Relaxed structures: CsGeI3

In CsGeI3, every Cs atom was replaced by Na, K, Rb or Tl. Each began in the structure of CsGeI3, and the atoms and the lattice relaxed within its symmetry.

CsGeI3 (Pm-3m), unstable to distortion according to a learned potential, relaxed in TPSS (VASP):
{"group": "Pm-3m", "cell": {"a": 5.944}, "sites": [["Cs", "1a", 0, 0, 0], ["Ge", "1b", 0.5, 0.5, 0.5], ["I", "3c", 0, 0.5, 0.5]]}

CsGeI3 (Pm-3m), unstable to distortion according to a learned potential, relaxed in LDA (SIESTA):
{"group": "Pm-3m", "cell": {"a": 5.783}, "sites": [["Cs", "1a", 0, 0, 0], ["Ge", "1b", 0.5, 0.5, 0.5], ["I", "3c", 0, 0.5, 0.5]]}

NaGeI3 (Pm-3m), unstable to distortion according to a learned potential, relaxed in r2SCAN (VASP):
{"group": "Pm-3m", "cell": {"a": 5.842}, "sites": [["Ge", "1b", 0.5, 0.5, 0.5], ["I", "3c", 0, 0.5, 0.5], ["Na", "1a", 0, 0, 0]]}

NaGeI3 (Pm-3m), unstable to distortion according to a learned potential, relaxed in TPSS (VASP):
{"group": "Pm-3m", "cell": {"a": 5.844}, "sites": [["Ge", "1b", 0.5, 0.5, 0.5], ["I", "3c", 0, 0.5, 0.5], ["Na", "1a", 0, 0, 0]]}

NaGeI3 (Pm-3m), unstable to distortion according to a learned potential, relaxed in LDA (SIESTA):
{"group": "Pm-3m", "cell": {"a": 5.729}, "sites": [["Ge", "1b", 0.5, 0.5, 0.5], ["I", "3c", 0, 0.5, 0.5], ["Na", "1a", 0, 0, 0]]}

KGeI3 (Pm-3m), unstable to distortion according to a learned potential, relaxed in r2SCAN (VASP):
{"group": "Pm-3m", "cell": {"a": 5.87}, "sites": [["Ge", "1b", 0.5, 0.5, 0.5], ["I", "3c", 0, 0.5, 0.5], ["K", "1a", 0, 0, 0]]}

KGeI3 (Pm-3m), unstable to distortion according to a learned potential, relaxed in PBEsol (VASP):
{"group": "Pm-3m", "cell": {"a": 5.79}, "sites": [["Ge", "1b", 0.5, 0.5, 0.5], ["I", "3c", 0, 0.5, 0.5], ["K", "1a", 0, 0, 0]]}

KGeI3 (Pm-3m), unstable to distortion according to a learned potential, relaxed in TPSS (VASP):
{"group": "Pm-3m", "cell": {"a": 5.89}, "sites": [["Ge", "1b", 0.5, 0.5, 0.5], ["I", "3c", 0, 0.5, 0.5], ["K", "1a", 0, 0, 0]]}

KGeI3 (Pm-3m), unstable to distortion according to a learned potential, relaxed in LDA (SIESTA):
{"group": "Pm-3m", "cell": {"a": 5.746}, "sites": [["Ge", "1b", 0.5, 0.5, 0.5], ["I", "3c", 0, 0.5, 0.5], ["K", "1a", 0, 0, 0]]}

RbGeI3 (Pm-3m), unstable to distortion according to a learned potential, relaxed in r2SCAN (VASP):
{"group": "Pm-3m", "cell": {"a": 5.891}, "sites": [["Ge", "1b", 0.5, 0.5, 0.5], ["I", "3c", 0, 0.5, 0.5], ["Rb", "1a", 0, 0, 0]]}

RbGeI3 (Pm-3m), unstable to distortion according to a learned potential, relaxed in TPSS (VASP):
{"group": "Pm-3m", "cell": {"a": 5.914}, "sites": [["Ge", "1b", 0.5, 0.5, 0.5], ["I", "3c", 0, 0.5, 0.5], ["Rb", "1a", 0, 0, 0]]}

RbGeI3 (Pm-3m), unstable to distortion according to a learned potential, relaxed in LDA (SIESTA):
{"group": "Pm-3m", "cell": {"a": 5.76}, "sites": [["Ge", "1b", 0.5, 0.5, 0.5], ["I", "3c", 0, 0.5, 0.5], ["Rb", "1a", 0, 0, 0]]}

TlGeI3 (Pm-3m), unstable to distortion according to a learned potential, relaxed in PBEsol (VASP):
{"group": "Pm-3m", "cell": {"a": 5.726}, "sites": [["Ge", "1b", 0.5, 0.5, 0.5], ["I", "3c", 0, 0.5, 0.5], ["Tl", "1a", 0, 0, 0]]}

TlGeI3 (Pm-3m), unstable to distortion according to a learned potential, relaxed in TPSS (VASP):
{"group": "Pm-3m", "cell": {"a": 5.833}, "sites": [["Ge", "1b", 0.5, 0.5, 0.5], ["I", "3c", 0, 0.5, 0.5], ["Tl", "1a", 0, 0, 0]]}

TlGeI3 (Pm-3m), unstable to distortion according to a learned potential, relaxed in LDA (SIESTA):
{"group": "Pm-3m", "cell": {"a": 5.692}, "sites": [["Ge", "1b", 0.5, 0.5, 0.5], ["I", "3c", 0, 0.5, 0.5], ["Tl", "1a", 0, 0, 0]]}

RbGeI3 (Pm-3m), held on the lattice of CsGeI3, relaxed in r2SCAN (VASP):
{"group": "Pm-3m", "cell": {"a": 5.928}, "sites": [["Ge", "1b", 0.5, 0.5, 0.5], ["I", "3c", 0, 0.5, 0.5], ["Rb", "1a", 0, 0, 0]]}

RbGeI3 (Pm-3m), held on the lattice of CsGeI3, relaxed in PBEsol (VASP):
{"group": "Pm-3m", "cell": {"a": 5.833}, "sites": [["Ge", "1b", 0.5, 0.5, 0.5], ["I", "3c", 0, 0.5, 0.5], ["Rb", "1a", 0, 0, 0]]}

RbGeI3 (Pm-3m), held on the lattice of CsGeI3, relaxed in TPSS (VASP):
{"group": "Pm-3m", "cell": {"a": 5.943}, "sites": [["Ge", "1b", 0.5, 0.5, 0.5], ["I", "3c", 0, 0.5, 0.5], ["Rb", "1a", 0, 0, 0]]}

RbGeI3 (Pm-3m), held on the lattice of CsGeI3, relaxed in LDA (SIESTA):
{"group": "Pm-3m", "cell": {"a": 5.783}, "sites": [["Ge", "1b", 0.5, 0.5, 0.5], ["I", "3c", 0, 0.5, 0.5], ["Rb", "1a", 0, 0, 0]]}
